Relaxed structures: TiMnGa2

Biaxial strain was applied to TiMnGa2 in the (001) plane. Positive strain is tensile. Indices refer to the conventional cell of the ordered crystal (Cmmm). On the tetragonal axes of the simpler crystal in which Ti and Mn aren't told apart, (001) is of the type {001}. The atoms and the rest of the lattice relaxed, so that the only stress is the imposed one.

TiMnGa2 (Cmmm), +0.75% biaxial strain in the (001) plane, spin-polarized, relaxed in PBEsol (VASP):
{"group": "Cmmm", "cell": {"a": 5.4, "b": 10.896, "c": 3.849}, "sites": [["Ga", "4e", 0.25, 0.25, 0], ["Ga", "4g", 0.2435, 0.5, 0], ["Mn", "4j", 0, 0.3809, 0.5], ["Ti", "4j", 0, 0.1312, 0.5]]}

TiMnGa2 (Cmmm), +1.5% biaxial strain in the (001) plane, spin-polarized, relaxed in PBEsol (VASP):
{"group": "Cmmm", "cell": {"a": 5.44, "b": 10.977, "c": 3.821}, "sites": [["Ga", "4e", 0.25, 0.25, 0], ["Ga", "4g", 0.2431, 0.5, 0], ["Mn", "4j", 0, 0.3807, 0.5], ["Ti", "4j", 0, 0.131, 0.5]]}

TiMnGa2 (Cmmm), +2.25% biaxial strain in the (001) plane, spin-polarized, relaxed in PBEsol (VASP):
{"group": "Cmmm", "cell": {"a": 5.48, "b": 11.058, "c": 3.793}, "sites": [["Ga", "4e", 0.25, 0.25, 0], ["Ga", "4g", 0.2427, 0.5, 0], ["Mn", "4j", 0, 0.3806, 0.5], ["Ti", "4j", 0, 0.1307, 0.5]]}

TiMnGa2 (Cmmm), +2.25% biaxial strain in the (001) plane, other dimensions held, spin-polarized, relaxed in PBEsol (VASP):
{"group": "Cmmm", "cell": {"a": 5.48, "b": 11.058, "c": 3.876}, "sites": [["Ga", "4e", 0.25, 0.25, 0], ["Ga", "4g", 0.2441, 0.5, 0], ["Mn", "4j", 0, 0.3811, 0.5], ["Ti", "4j", 0, 0.1313, 0.5]]}
